ScInAl2N4 (Imma)

ScInAl2N4 was derived from ScInAl2N4 (P2/m; itself made from AlN by substitution) by rearranging the Al and Sc atoms into a pattern of space group Imma.

Method
VASP relaxed the cell in PBEsol, with PBE PAW potentials (N, Al, Sc_sv, In_d), a 520 eV cutoff, Gaussian smearing of 0.02 eV. A copy was also relaxed with the machine-learned potential SevenNet-l3i5.

Computing times, on virtual CPUs of a shared server
Method | k-points | One run
PBEsol (VASP) | 5×5×5 | 5.7 min on 1 CPU
SevenNet-l3i5 | n/a | 1.4 s on 1 CPU
One run is the wall time to compute the 16-atom cell from scratch, at fixed geometry with those k-points, plus any analysis of its bands, orbitals and charges, which differs between methods.

A machine-learned potential finds that this structure, once disturbed, distorts and gains at least 10 meV per atom.

Structure
data_ScInAl2N4
_symmetry_space_group_name_H-M 'Imma'
_symmetry_Int_Tables_number 74
_cell_length_a 6.117
_cell_length_b 8.681
_cell_length_c 6.145
_cell_angle_alpha 90
_cell_angle_beta 90
_cell_angle_gamma 90
loop_
_atom_site_label
_atom_site_fract_x
_atom_site_fract_y
_atom_site_fract_z
N1 0.25 0.0108 0.75
N2 0 0.25 0.5238
N3 0 0.75 0.0223
Al1 0 0 0
Sc1 0 0 0.5
Al2 0.25 0.25 0.75
In1 0.25 0.25 0.25

Properties
Property | Method and value
Band gap (eV) | PBEsol gives 2.02
Formation energy (eV/atom) | PBEsol gives −1.010, SevenNet-l3i5 gives −0.876
Volume per atom (Å³) | PBEsol gives 10.20, SevenNet-l3i5 gives 10.46
Harmonic-mean electron mass (m_e) | PBEsol gives 0.309
Harmonic-mean hole mass (m_e) | PBEsol gives 0.54

In PBEsol the gap is direct in this ordered cell; the valence edge is mainly N p; the conduction edge is mainly In s and Al s.

Stability
At 0 K, SevenNet-l3i5 finds it unstable, with imaginary vibration at the zone centre (down to 151i cm⁻¹). In PBEsol another ordering, of space group P2/m, lies 62 meV/atom lower.